Relaxed structures from a DFT study of interstitial Al in HfS2 (P-3m1)

They can include metastable forms and reference structures, such as a clean host or a free molecule. Learned potentials proposed many of the starting structures, and made any amorphous part.

A periodic cell (AlHf18S36, charge +3), relaxed in r2SCAN+rVV10:
55
Lattice="10.8913 0 0 5.4457 9.4321 0 0 0 11.7602" pbc="T T T"
Hf 3.673 0.026 0.04
Hf 7.234 0.026 0.04
Hf 1.86 3.171 0.04
Hf 9.038 3.163 0.044
Hf 3.641 6.254 0.043
Hf 7.255 6.252 0.045
Hf 5.448 3.149 0.122
Hf 10.888 6.285 0.052
S 10.894 1.962 1.459
S 3.612 2.086 1.51
S 7.286 2.086 1.51
S 9.066 5.237 1.484
S 12.719 5.242 1.48
S 5.45 5.271 1.514
S 10.897 8.395 1.479
S 7.143 8.456 1.461
S 14.643 8.455 1.462
Al 10.891 0.002 2.937
S 1.699 0.981 4.411
S 5.445 1.042 4.392
S 9.197 0.98 4.416
S 3.622 4.197 4.39
S 7.267 4.195 4.39
S 10.898 4.166 4.36
S 12.729 7.345 4.362
S 9.056 7.353 4.365
S 5.448 7.472 4.415
Hf 5.446 3.149 5.821
Hf 9.086 3.192 5.827
Hf 12.706 3.181 5.831
Hf 7.303 6.27 5.83
Hf 10.894 6.287 5.753
Hf 14.481 6.264 5.832
Hf 9.108 9.416 5.833
Hf 12.662 9.405 5.832
Hf 5.443 9.427 6.195
S 3.605 2.083 7.229
S 7.29 2.079 7.221
S 5.444 5.273 7.226
S 9.099 5.253 7.25
S 12.685 5.252 7.248
S 10.889 8.354 7.249
S 10.893 2.176 7.339
S 7.335 8.345 7.341
S 14.451 8.343 7.338
S 1.89 1.093 10.293
S 9.011 1.091 10.29
S 5.448 7.26 10.291
S 5.449 1.08 10.387
S 3.658 4.183 10.386
S 7.243 4.186 10.389
S 10.894 4.161 10.407
S 9.05 7.356 10.408
S 12.735 7.353 10.411
Hf 0.009 0.008 11.438

A periodic cell (AlHf18S36, charge +1), relaxed in r2SCAN+rVV10:
55
Lattice="10.8913 0 0 5.4457 9.4321 0 0 0 11.7602" pbc="T T T"
Hf 5.517 3.18 0.016
S 3.588 2.067 1.445
S 7.265 2.076 1.442
S 5.443 5.245 1.442
S 12.694 5.194 1.401
S 7.26 8.445 1.445
S 10.842 8.404 1.393
S 14.562 8.405 1.386
S 10.932 2.058 1.455
S 9.069 5.236 1.454
Al 1.823 1.058 2.353
S 12.712 7.336 4.427
S 5.417 1.042 4.472
S 9.106 1.041 4.468
S 3.614 4.167 4.476
S 7.263 4.191 4.461
S 10.923 4.173 4.475
S 5.456 7.365 4.469
S 9.08 7.369 4.474
S 1.819 1.051 4.556
Hf 7.263 0.009 5.851
Hf 9.072 3.149 5.903
Hf 5.461 3.151 5.913
Hf 3.641 6.284 5.85
Hf 7.264 6.275 5.899
Hf 10.89 6.284 5.853
Hf 12.712 3.238 6.016
Hf 9.165 9.387 6.014
Hf 16.246 9.38 6.002
S 7.265 2.084 7.325
S 10.894 2.088 7.345
S 5.438 5.249 7.326
S 9.084 5.242 7.32
S 7.257 8.389 7.337
S 3.635 2.098 7.355
S 12.71 5.3 7.355
S 10.944 8.358 7.356
S 14.474 8.36 7.357
S 1.812 1.054 10.259
S 5.482 1.097 10.291
S 9.045 1.093 10.268
S 3.687 4.208 10.299
S 7.255 4.194 10.263
S 10.844 4.214 10.291
S 5.465 7.29 10.271
S 9.06 7.294 10.287
S 12.71 7.339 10.313
Hf 12.705 3.214 11.578
Hf 9.137 9.399 11.563
Hf 16.257 9.388 11.55
Hf 7.257 6.212 11.747
Hf 10.884 6.285 11.75
Hf 9.01 3.176 11.754
Hf 14.508 6.287 11.757
Hf 12.703 9.419 11.755

A periodic cell (AlHf18S36, charge +2, atomic moments summing to 0.6 μB), relaxed in r2SCAN+rVV10:
55
Lattice="10.8913 0 0 5.4457 9.4321 0 0 0 11.7602" pbc="T T T"
Hf 5.508 3.176 0.012
Hf 9.02 3.174 0.002
S 3.58 2.059 1.434
S 7.263 2.086 1.442
S 10.937 2.059 1.436
S 5.449 5.242 1.442
S 12.703 5.192 1.396
S 10.846 8.403 1.382
S 14.564 8.407 1.377
S 7.26 8.451 1.426
S 9.068 5.235 1.452
Al 1.815 1.055 2.367
S 12.712 7.338 4.424
S 5.416 1.042 4.478
S 9.107 1.035 4.474
S 3.61 4.165 4.478
S 7.261 4.188 4.465
S 10.922 4.173 4.479
S 5.45 7.369 4.473
S 9.077 7.369 4.478
S 1.818 1.05 4.561
Hf 7.261 0.004 5.85
Hf 3.636 6.282 5.847
Hf 10.895 6.287 5.847
Hf 9.072 3.148 5.906
Hf 5.457 3.15 5.917
Hf 7.262 6.277 5.902
Hf 12.712 3.242 6.026
Hf 9.169 9.386 6.022
Hf 16.244 9.378 6.021
S 7.265 2.078 7.324
S 10.899 2.091 7.35
S 9.09 5.247 7.317
S 5.434 5.251 7.323
S 7.263 8.39 7.344
S 3.632 2.095 7.36
S 12.711 5.301 7.359
S 10.946 8.354 7.36
S 14.472 8.352 7.359
S 1.812 1.053 10.243
S 5.478 1.105 10.288
S 9.043 1.103 10.273
S 3.685 4.206 10.291
S 7.255 4.199 10.291
S 10.838 4.21 10.282
S 5.473 7.291 10.279
S 9.051 7.29 10.285
S 12.705 7.342 10.321
Hf 9.145 9.398 11.539
Hf 16.26 9.395 11.535
Hf 12.706 3.214 11.559
Hf 7.261 6.217 11.752
Hf 10.892 6.279 11.758
Hf 14.507 6.284 11.754
Hf 12.704 9.425 11.758

A periodic cell (AlHf36S72, charge +3), relaxed in r2SCAN+rVV10:
109
Lattice="10.8913 -6.2881 -5.8801 0 12.5762 -5.8801 10.8913 6.2881 5.8801" pbc="T T T"
Al 10.891 6.288 -8.82
S 7.26 4.192 -7.356
S 14.522 4.19 -7.357
S 10.89 10.482 -7.353
S 9.075 1.04 -7.324
S 12.708 1.04 -7.324
S 10.891 4.322 -7.336
S 5.439 7.34 -7.324
S 9.19 7.273 -7.339
S 12.593 7.274 -7.337
S 16.345 7.341 -7.326
S 7.255 10.485 -7.323
S 14.528 10.486 -7.324
S 10.892 -2.15 -7.249
S 3.585 10.508 -7.25
S 18.197 10.508 -7.249
Hf 10.891 0 -5.881
Hf 9.02 3.115 -5.909
Hf 12.761 3.116 -5.91
Hf 7.209 6.254 -5.911
Hf 14.575 6.254 -5.911
Hf 5.446 9.432 -5.881
Hf 16.336 9.431 -5.881
Hf 9.078 9.494 -5.907
Hf 12.703 9.496 -5.908
Hf 10.89 6.287 -5.573
S 7.254 2.11 -4.469
S 10.891 2.149 -4.511
S 14.528 2.111 -4.469
S 5.455 5.228 -4.471
S 16.329 5.227 -4.47
S 7.305 8.356 -4.51
S 14.475 8.355 -4.512
S 9.092 11.526 -4.466
S 12.692 11.528 -4.466
S 10.891 -4.322 -4.424
S 9.075 -1.041 -4.437
S 12.708 -1.041 -4.437
S 9.014 5.205 -4.415
S 12.768 5.207 -4.417
S 3.637 8.379 -4.437
S 18.146 8.379 -4.437
S 10.892 8.452 -4.413
S 5.453 11.524 -4.436
S 16.33 11.523 -4.435
S 1.701 11.59 -4.422
S 20.081 11.591 -4.423
S 1.877 1.082 -1.465
S 9.064 1.059 -1.451
S 12.72 1.058 -1.451
S 19.906 1.082 -1.464
S 5.449 7.319 -1.453
S 16.334 7.319 -1.452
S 7.276 10.487 -1.452
S 14.506 10.486 -1.453
S 10.892 16.7 -1.467
S 5.437 1.061 -1.41
S 16.346 1.061 -1.412
S 3.637 4.177 -1.411
S 7.25 4.186 -1.427
S 10.891 4.192 -1.436
S 14.532 4.186 -1.426
S 18.146 4.177 -1.412
S 9.076 7.336 -1.437
S 12.706 7.336 -1.437
S 10.891 10.492 -1.426
S 9.091 13.625 -1.415
S 12.691 13.625 -1.414
Hf 3.683 0.034 0.03
Hf 7.272 0.017 0
Hf 10.892 0.037 -0.04
Hf 14.514 0.016 0.001
Hf 18.099 0.034 0.031
Hf 1.871 3.172 0.029
Hf 5.477 3.162 0.043
Hf 9.082 3.156 0
Hf 12.7 3.155 0.001
Hf 16.307 3.161 0.042
Hf 19.912 3.172 0.029
Hf 3.651 6.289 0
Hf 7.274 6.287 0
Hf 10.891 6.288 -0.001
Hf 14.508 6.287 0
Hf 18.132 6.287 0
Hf 5.477 9.414 -0.042
Hf 9.082 9.421 -0.001
Hf 12.699 9.42 -0.001
Hf 16.305 9.414 -0.042
Hf 10.89 12.541 0.04
Hf 7.27 12.56 -0.001
Hf 14.511 12.559 -0.001
Hf 9.08 15.656 0.027
Hf 12.704 15.656 0.028
S 10.891 2.086 1.426
S 9.077 5.24 1.437
S 12.706 5.24 1.436
S 7.252 8.389 1.426
S 10.891 8.383 1.436
S 14.531 8.389 1.426
S 3.631 2.096 1.477
S 7.276 2.089 1.452
S 14.507 2.09 1.452
S 18.152 2.096 1.477
S 5.449 5.256 1.452
S 16.334 5.255 1.452
S 9.063 11.517 1.45
S 12.718 11.517 1.451
S 10.892 14.671 1.475
Hf 10.892 6.289 5.572

A periodic cell (AlHf18S36, charge +3), relaxed in r2SCAN+rVV10:
55
Lattice="10.8913 0 0 5.4457 9.4321 0 0 0 11.7602" pbc="T T T"
Hf 9.145 3.178 0.023
Hf 12.675 3.174 0.036
Hf 10.902 6.244 0.034
Hf 3.653 6.3 0.041
Hf 7.257 6.307 0.025
Hf 5.456 9.419 0.02
S 3.705 2.06 1.434
S 7.202 2.063 1.434
S 5.46 5.191 1.402
S 7.316 8.419 1.401
S 14.484 8.421 1.4
S 10.899 8.466 1.433
S 10.902 2.102 1.463
S 9.089 5.242 1.462
S 12.711 5.243 1.472
Al 5.465 1.053 2.429
S 5.445 7.34 4.449
S 1.847 1.035 4.502
S 9.039 1.041 4.504
S 3.659 4.172 4.503
S 7.236 4.163 4.502
S 10.89 4.193 4.492
S 9.079 7.37 4.5
S 12.706 7.372 4.502
S 5.446 1.048 4.603
Hf 10.888 0.008 5.874
Hf 9.086 3.151 5.943
Hf 12.7 3.151 5.933
Hf 7.263 6.282 5.868
Hf 10.895 6.283 5.932
Hf 14.52 6.286 5.871
Hf 5.448 3.249 6.059
Hf 8.974 9.375 6.057
Hf 12.799 9.382 6.059
S 3.635 2.093 7.381
S 7.26 2.096 7.389
S 10.893 2.082 7.354
S 12.717 5.247 7.352
S 5.446 5.306 7.389
S 9.064 5.252 7.351
S 7.204 8.35 7.39
S 10.889 8.391 7.38
S 14.578 8.352 7.391
S 5.452 1.053 10.245
S 1.789 1.112 10.305
S 9.119 1.11 10.303
S 3.574 4.203 10.312
S 7.338 4.199 10.31
S 5.454 7.34 10.345
S 9.118 7.283 10.309
S 12.688 7.282 10.311
S 10.906 4.199 10.353
Hf 5.46 3.227 11.542
Hf 9.018 9.403 11.541
Hf 12.786 9.403 11.538

A periodic cell (AlHf36S72, charge +3), relaxed in r2SCAN+rVV10:
109
Lattice="10.8913 -6.2881 -5.8801 0 12.5762 -5.8801 10.8913 6.2881 5.8801" pbc="T T T"
S 3.65 10.429 -7.374
S 7.244 10.429 -7.374
S 10.865 -2.08 -7.333
S 9.082 1.043 -7.328
S 12.699 1.046 -7.326
S 7.26 4.198 -7.329
S 10.893 4.193 -7.331
S 14.522 4.223 -7.286
S 5.447 7.304 -7.337
S 9.071 7.33 -7.327
S 12.735 7.322 -7.286
S 10.907 10.473 -7.323
S 14.55 10.467 -7.285
S 18.127 10.467 -7.285
S 16.338 7.338 -7.214
Hf 12.597 -3.079 -5.941
Hf 10.869 0.03 -5.865
Hf 14.52 0.03 -5.889
Hf 9.069 3.139 -5.904
Hf 12.692 3.123 -5.906
Hf 16.338 3.149 -5.871
Hf 7.277 6.252 -5.867
Hf 10.867 6.285 -5.906
Hf 5.447 9.303 -5.945
Hf 9.102 9.414 -5.89
Hf 12.711 9.43 -5.869
Hf 19.966 9.431 -5.868
Hf 10.92 12.564 -5.889
Hf 21.757 12.564 -5.888
Hf 14.426 6.233 -5.749
Hf 18.25 6.233 -5.749
Hf 16.338 9.544 -5.749
S 10.912 -4.187 -4.464
S 12.712 -1.067 -4.465
S 7.265 2.097 -4.462
S 14.517 2.087 -4.451
S 3.647 8.397 -4.468
S 7.247 8.397 -4.468
S 10.882 8.382 -4.45
S 1.869 11.556 -4.522
S 5.447 11.593 -4.491
S 9.025 11.556 -4.522
S 9.071 -1.044 -4.445
S 10.889 2.103 -4.447
S 5.447 5.232 -4.447
S 9.081 5.234 -4.448
S 12.651 5.207 -4.409
S 16.338 5.247 -4.42
S 14.528 8.381 -4.418
S 18.149 8.381 -4.418
S 12.704 11.539 -4.449
S 19.973 11.539 -4.449
S 16.339 11.594 -4.406
Al 5.448 13.623 -3.536
S 5.447 1.047 -1.55
S 1.78 1.092 -1.491
S 9.114 1.091 -1.491
S 3.576 4.201 -1.491
S 7.318 4.201 -1.491
S 10.921 4.208 -1.453
S 10.893 10.481 -1.451
S 16.339 1.049 -1.449
S 12.71 1.058 -1.445
S 19.967 1.058 -1.445
S 14.517 4.192 -1.447
S 18.161 4.191 -1.447
S 9.087 7.334 -1.446
S 12.704 7.332 -1.448
S 16.338 7.336 -1.449
S 5.447 7.352 -1.443
S 7.264 10.511 -1.406
S 14.526 10.486 -1.448
S 9.05 13.61 -1.406
S 12.714 13.618 -1.447
S 10.879 16.761 -1.442
Hf 3.56 -0.043 -0.245
Hf 7.335 -0.042 -0.245
Hf 5.447 3.227 -0.246
Hf 9.189 3.209 -0.061
Hf 14.513 0.024 -0.024
Hf 18.164 0.024 -0.024
Hf 12.746 3.151 0.017
Hf 16.339 3.154 -0.023
Hf 19.931 3.15 0.017
Hf 7.265 6.318 -0.009
Hf 10.917 6.318 0.015
Hf 14.532 6.293 -0.012
Hf 18.145 6.293 -0.012
Hf 9.094 9.412 -0.026
Hf 12.716 9.427 -0.024
Hf 16.339 9.422 -0.012
Hf 14.509 12.54 0.013
Hf 10.918 12.573 -0.026
Hf 12.683 15.702 -0.009
S 3.691 2.062 1.389
S 7.203 2.061 1.389
S 10.873 2.102 1.415
S 14.531 2.096 1.434
S 18.146 2.096 1.434
S 5.447 5.181 1.357
S 9.074 5.221 1.414
S 12.715 5.245 1.435
S 16.338 5.237 1.419
S 7.269 8.376 1.429
S 10.897 8.391 1.433
S 14.521 8.385 1.418
S 12.705 11.522 1.432
S 10.904 14.67 1.43
S 9.135 11.495 1.471

A periodic cell (AlHf18S36, charge +3), relaxed in HSE06:
55
Lattice="10.8913 0 0 5.4457 9.4321 0 0 0 11.7602" pbc="T T T"
Hf 3.674 0.028 0.044
Hf 7.234 0.027 0.046
Hf 1.861 3.171 0.046
Hf 9.038 3.164 0.048
Hf 3.643 6.255 0.048
Hf 7.254 6.251 0.049
Hf 10.886 6.284 0.05
Hf 5.45 3.149 0.119
S 10.894 1.954 1.457
S 3.615 2.088 1.508
S 7.285 2.087 1.51
S 9.067 5.238 1.484
S 12.717 5.245 1.479
S 5.449 5.268 1.512
S 10.897 8.392 1.478
S 7.137 8.46 1.459
S 14.649 8.461 1.462
Al 0.001 0.002 2.937
S 1.691 0.977 4.413
S 5.446 1.044 4.393
S 9.203 0.976 4.416
S 3.623 4.194 4.39
S 7.268 4.194 4.394
S 10.897 4.167 4.362
S 12.726 7.346 4.364
S 9.058 7.353 4.366
S 5.446 7.48 4.417
Hf 5.445 3.149 5.824
Hf 9.088 3.188 5.824
Hf 12.705 3.182 5.826
Hf 7.303 6.273 5.825
Hf 10.893 6.286 5.755
Hf 14.479 6.263 5.827
Hf 9.109 9.416 5.828
Hf 12.665 9.406 5.828
Hf 5.443 9.427 6.197
S 3.601 2.081 7.223
S 7.293 2.079 7.215
S 5.446 5.279 7.22
S 9.097 5.251 7.244
S 12.684 5.251 7.245
S 10.891 8.355 7.244
S 10.896 2.182 7.337
S 7.34 8.343 7.339
S 14.446 8.338 7.334
S 1.896 1.097 10.298
S 9.004 1.095 10.294
S 5.448 7.253 10.293
S 5.449 1.08 10.389
S 3.658 4.184 10.39
S 7.245 4.186 10.39
S 10.895 4.154 10.413
S 9.045 7.359 10.415
S 12.737 7.354 10.418
Hf 0.008 0.007 11.435

A periodic cell (AlHf18S36, charge +2, net moment 1 μB), relaxed in HSE06:
55
Lattice="10.8913 0 0 5.4457 9.4321 0 0 0 11.7602" pbc="T T T"
Hf 3.677 0.03 0.053
Hf 7.229 0.03 0.05
Hf 5.447 3.146 0.119
Hf 1.865 3.167 0.053
Hf 9.034 3.156 0.052
Hf 3.638 6.252 0.051
Hf 7.251 6.251 0.053
Hf 10.893 6.286 0.056
S 10.892 1.96 1.468
S 3.616 2.084 1.519
S 7.283 2.085 1.523
S 9.065 5.234 1.486
S 12.719 5.239 1.488
S 5.447 5.264 1.522
S 10.899 8.385 1.487
S 7.146 8.456 1.472
S 14.643 8.457 1.476
Al 0.001 0.002 2.936
S 1.698 0.978 4.397
S 9.195 0.98 4.402
S 5.444 1.052 4.385
S 3.621 4.199 4.382
S 7.271 4.199 4.39
S 10.899 4.171 4.353
S 9.058 7.354 4.352
S 12.726 7.351 4.354
S 5.449 7.476 4.405
Hf 5.441 3.148 5.817
Hf 9.091 3.186 5.82
Hf 12.708 3.183 5.823
Hf 7.306 6.279 5.822
Hf 10.895 6.291 5.755
Hf 14.477 6.268 5.821
Hf 9.114 9.411 5.823
Hf 12.663 9.405 5.82
Hf 16.331 9.424 6.167
S 3.601 2.079 7.226
S 7.29 2.078 7.213
S 9.095 5.248 7.239
S 5.443 5.276 7.218
S 10.893 2.174 7.324
S 12.686 5.251 7.25
S 7.332 8.345 7.329
S 14.447 8.34 7.33
S 10.893 8.356 7.25
S 1.894 1.095 10.303
S 9.011 1.092 10.302
S 5.45 7.262 10.308
S 5.448 1.081 10.383
S 3.656 4.185 10.383
S 7.247 4.189 10.395
S 10.897 4.158 10.416
S 9.048 7.358 10.417
S 12.739 7.356 10.414
Hf 0.01 0.012 11.465

A periodic cell (AlHf18S36, charge +1), relaxed in HSE06:
55
Lattice="10.8913 0 0 5.4457 9.4321 0 0 0 11.7602" pbc="T T T"
Hf 5.526 3.189 0.024
Hf 14.516 6.286 0.003
S 3.593 2.07 1.436
S 7.265 2.071 1.443
S 10.931 2.059 1.44
S 12.698 5.19 1.397
S 7.26 8.444 1.433
S 10.84 8.401 1.38
S 14.566 8.403 1.383
S 5.438 5.243 1.453
S 9.069 5.235 1.471
Al 1.824 1.06 2.328
S 12.71 7.335 4.435
S 5.413 1.042 4.478
S 9.109 1.042 4.474
S 1.818 1.053 4.539
S 3.612 4.161 4.479
S 7.26 4.194 4.476
S 10.924 4.173 4.479
S 5.45 7.364 4.476
S 9.083 7.371 4.479
Hf 7.262 0.009 5.848
Hf 3.636 6.277 5.848
Hf 5.455 3.148 5.918
Hf 9.077 3.152 5.907
Hf 7.269 6.284 5.904
Hf 10.889 6.282 5.85
Hf 12.711 3.24 6.014
Hf 9.165 9.385 6.012
Hf 16.247 9.379 6.005
S 3.623 2.09 7.35
S 7.268 2.081 7.318
S 10.904 2.086 7.34
S 9.092 5.248 7.32
S 5.437 5.255 7.318
S 7.26 8.402 7.336
S 14.469 8.353 7.348
S 12.706 5.303 7.354
S 10.946 8.355 7.351
S 7.25 4.194 10.241
S 1.807 1.057 10.258
S 5.49 1.11 10.3
S 9.045 1.107 10.269
S 3.695 4.213 10.305
S 10.839 4.211 10.297
S 5.471 7.286 10.273
S 9.055 7.289 10.303
S 12.708 7.332 10.321
Hf 16.256 9.39 11.548
Hf 12.708 3.209 11.579
Hf 9.135 9.407 11.559
Hf 8.998 3.186 11.758
Hf 7.254 6.192 11.753
Hf 10.878 6.273 11.756
Hf 12.71 9.422 11.757

A periodic cell (AlHf18S36, charge +2, net moment 1 μB), relaxed in HSE06:
55
Lattice="10.8913 0 0 5.4457 9.4321 0 0 0 11.7602" pbc="T T T"
Hf 5.511 3.179 0.022
Hf 9.015 3.174 0.013
Hf 10.893 6.274 0.002
Hf 12.707 9.423 0.007
S 3.583 2.054 1.432
S 7.262 2.077 1.448
S 10.936 2.057 1.431
S 5.449 5.245 1.449
S 12.704 5.188 1.396
S 10.841 8.405 1.377
S 14.573 8.409 1.376
S 7.261 8.457 1.421
S 9.068 5.236 1.459
Al 1.814 1.059 2.359
S 12.711 7.338 4.42
S 5.415 1.043 4.478
S 9.107 1.036 4.475
S 3.61 4.164 4.478
S 7.262 4.189 4.468
S 10.921 4.171 4.479
S 5.45 7.369 4.473
S 9.077 7.37 4.478
S 1.817 1.05 4.556
Hf 7.261 0.002 5.843
Hf 3.633 6.282 5.841
Hf 10.897 6.287 5.842
Hf 9.072 3.148 5.904
Hf 5.457 3.15 5.915
Hf 7.262 6.279 5.9
Hf 12.712 3.247 6.023
Hf 9.172 9.383 6.018
Hf 16.239 9.376 6.018
S 7.265 2.073 7.319
S 10.903 2.088 7.343
S 5.43 5.254 7.317
S 9.095 5.25 7.313
S 7.262 8.396 7.338
S 3.627 2.092 7.352
S 12.71 5.306 7.355
S 14.466 8.348 7.356
S 10.95 8.351 7.356
S 1.813 1.054 10.239
S 5.481 1.113 10.296
S 9.039 1.109 10.28
S 3.69 4.21 10.296
S 7.255 4.203 10.294
S 10.835 4.211 10.291
S 5.478 7.286 10.285
S 9.044 7.285 10.293
S 12.703 7.339 10.328
Hf 9.144 9.401 11.538
Hf 16.264 9.398 11.534
Hf 12.708 3.208 11.565
Hf 7.26 6.211 11.758
Hf 14.507 6.282 11.756

A periodic cell (AlHf18S36, charge +3), relaxed in DD-RSH-CAM:
55
Lattice="10.8913 0 0 5.4457 9.4321 0 0 0 11.7602" pbc="T T T"
Hf 3.674 0.028 0.045
Hf 7.233 0.026 0.046
Hf 1.862 3.171 0.046
Hf 9.037 3.163 0.049
Hf 3.641 6.255 0.048
Hf 7.254 6.25 0.05
Hf 10.887 6.286 0.049
Hf 5.45 3.149 0.122
S 10.894 1.953 1.458
S 3.615 2.088 1.513
S 7.285 2.086 1.514
S 9.069 5.239 1.486
S 12.716 5.244 1.482
S 5.448 5.269 1.516
S 10.897 8.392 1.482
S 7.136 8.461 1.459
S 14.651 8.462 1.462
Al 0.001 0.002 2.937
S 1.689 0.975 4.413
S 5.447 1.044 4.39
S 9.205 0.975 4.413
S 3.624 4.194 4.387
S 7.268 4.194 4.391
S 10.896 4.165 4.358
S 12.726 7.347 4.36
S 9.057 7.353 4.361
S 5.446 7.482 4.415
Hf 5.446 3.148 5.825
Hf 9.088 3.186 5.824
Hf 12.705 3.181 5.826
Hf 7.303 6.273 5.824
Hf 10.893 6.286 5.752
Hf 14.48 6.263 5.827
Hf 9.109 9.415 5.827
Hf 12.666 9.407 5.828
Hf 16.332 9.427 6.202
S 3.601 2.081 7.226
S 7.294 2.078 7.219
S 5.447 5.28 7.223
S 9.097 5.251 7.245
S 12.683 5.252 7.247
S 10.892 8.355 7.245
S 10.897 2.185 7.342
S 7.342 8.342 7.342
S 14.443 8.336 7.34
S 1.898 1.098 10.293
S 9.001 1.096 10.29
S 5.448 7.251 10.289
S 5.449 1.081 10.387
S 3.659 4.184 10.389
S 7.244 4.185 10.388
S 10.895 4.154 10.41
S 9.044 7.359 10.411
S 12.738 7.355 10.414
Hf 0.008 0.008 11.43

A periodic cell (AlHf18S36, charge +2, net moment 1 μB), relaxed in DD-RSH-CAM:
55
Lattice="10.8913 0 0 5.4457 9.4321 0 0 0 11.7602" pbc="T T T"
Hf 7.23 0.029 0.049
Hf 3.676 0.03 0.052
Hf 5.447 3.147 0.122
Hf 1.864 3.166 0.052
Hf 9.036 3.155 0.051
Hf 3.639 6.253 0.05
Hf 7.251 6.252 0.053
Hf 10.892 6.285 0.054
S 10.892 1.958 1.47
S 3.615 2.083 1.524
S 7.285 2.083 1.528
S 9.065 5.233 1.489
S 12.719 5.239 1.491
S 5.447 5.266 1.527
S 10.899 8.384 1.489
S 7.145 8.456 1.474
S 14.643 8.458 1.478
Al 0.001 0.002 2.936
S 10.899 4.17 4.347
S 9.057 7.355 4.347
S 12.727 7.352 4.349
S 1.698 0.978 4.395
S 9.196 0.98 4.399
S 5.445 1.052 4.383
S 3.621 4.199 4.379
S 7.271 4.199 4.387
S 5.449 7.477 4.403
Hf 5.441 3.149 5.819
Hf 9.091 3.186 5.82
Hf 12.708 3.182 5.824
Hf 7.305 6.28 5.822
Hf 10.895 6.29 5.752
Hf 14.477 6.269 5.821
Hf 9.113 9.411 5.824
Hf 12.665 9.404 5.821
Hf 16.331 9.423 6.171
S 3.601 2.079 7.231
S 7.291 2.078 7.219
S 9.095 5.248 7.242
S 5.444 5.277 7.225
S 10.893 2.176 7.331
S 12.685 5.251 7.253
S 7.333 8.344 7.337
S 14.446 8.339 7.338
S 10.893 8.355 7.253
S 1.895 1.096 10.295
S 9.01 1.093 10.295
S 5.45 7.26 10.301
S 5.448 1.082 10.381
S 3.656 4.185 10.381
S 7.246 4.189 10.392
S 10.897 4.157 10.409
S 9.047 7.358 10.411
S 12.738 7.356 10.408
Hf 0.01 0.012 11.462

A periodic cell (AlHf18S36, charge +1), relaxed in DD-RSH-CAM:
55
Lattice="10.8913 0 0 5.4457 9.4321 0 0 0 11.7602" pbc="T T T"
Hf 5.524 3.188 0.026
Hf 9 3.185 -0.001
Hf 14.516 6.286 0.004
S 3.591 2.069 1.44
S 7.265 2.071 1.448
S 10.931 2.059 1.447
S 12.698 5.188 1.401
S 7.26 8.446 1.439
S 10.838 8.402 1.384
S 14.568 8.404 1.388
S 5.439 5.244 1.459
S 9.068 5.235 1.475
Al 1.823 1.06 2.332
S 12.709 7.334 4.427
S 5.411 1.041 4.473
S 9.111 1.042 4.469
S 1.817 1.053 4.54
S 3.611 4.16 4.474
S 7.26 4.194 4.469
S 10.925 4.172 4.473
S 5.45 7.366 4.471
S 9.084 7.372 4.473
Hf 7.262 0.009 5.846
Hf 3.635 6.277 5.847
Hf 10.89 6.282 5.849
Hf 5.455 3.149 5.916
Hf 9.078 3.153 5.905
Hf 7.269 6.285 5.902
Hf 12.711 3.24 6.015
Hf 9.164 9.385 6.013
Hf 16.247 9.379 6.006
S 7.268 2.081 7.321
S 10.903 2.087 7.346
S 9.092 5.248 7.323
S 5.437 5.256 7.321
S 7.26 8.4 7.341
S 3.624 2.091 7.355
S 12.706 5.304 7.358
S 10.947 8.354 7.354
S 14.469 8.352 7.352
S 7.25 4.193 10.24
S 1.808 1.057 10.251
S 5.491 1.109 10.296
S 9.044 1.107 10.264
S 3.695 4.213 10.3
S 10.839 4.211 10.291
S 5.47 7.285 10.269
S 9.056 7.287 10.297
S 12.708 7.332 10.318
Hf 16.258 9.39 11.547
Hf 12.708 3.208 11.577
Hf 9.133 9.408 11.558
Hf 7.254 6.196 11.754
Hf 10.877 6.273 11.756
Hf 12.71 9.422 11.759

A periodic cell (AlHf18S36, charge +2, net moment 1 μB), relaxed in DD-RSH-CAM:
55
Lattice="10.8913 0 0 5.4457 9.4321 0 0 0 11.7602" pbc="T T T"
Hf 5.51 3.179 0.024
Hf 9.017 3.173 0.014
Hf 7.259 6.213 -0.001
Hf 10.894 6.276 0.002
Hf 12.707 9.421 0.007
S 3.582 2.054 1.435
S 10.938 2.056 1.434
S 12.705 5.186 1.398
S 10.838 8.406 1.38
S 14.575 8.41 1.379
S 7.261 8.457 1.424
S 7.262 2.075 1.452
S 5.446 5.246 1.453
S 9.07 5.237 1.462
Al 1.815 1.058 2.36
S 12.711 7.338 4.418
S 5.412 1.043 4.474
S 9.11 1.037 4.471
S 3.609 4.161 4.474
S 7.261 4.189 4.464
S 10.922 4.17 4.475
S 5.452 7.371 4.47
S 9.076 7.372 4.473
S 1.817 1.05 4.555
Hf 7.261 0.005 5.842
Hf 3.635 6.282 5.839
Hf 10.894 6.286 5.84
Hf 5.457 3.15 5.915
Hf 9.073 3.148 5.904
Hf 7.264 6.28 5.9
Hf 12.711 3.245 6.024
Hf 9.17 9.383 6.02
Hf 16.24 9.377 6.02
S 7.266 2.075 7.323
S 10.902 2.088 7.349
S 9.094 5.25 7.317
S 5.432 5.254 7.32
S 7.262 8.396 7.344
S 3.628 2.092 7.358
S 12.71 5.308 7.357
S 14.465 8.348 7.358
S 10.952 8.351 7.357
S 1.812 1.054 10.231
S 5.483 1.115 10.293
S 9.038 1.109 10.276
S 3.692 4.211 10.292
S 7.255 4.202 10.294
S 10.833 4.211 10.288
S 5.477 7.285 10.28
S 9.044 7.284 10.289
S 12.703 7.339 10.322
Hf 9.142 9.402 11.536
Hf 16.265 9.398 11.532
Hf 12.709 3.206 11.562
Hf 14.506 6.284 11.756
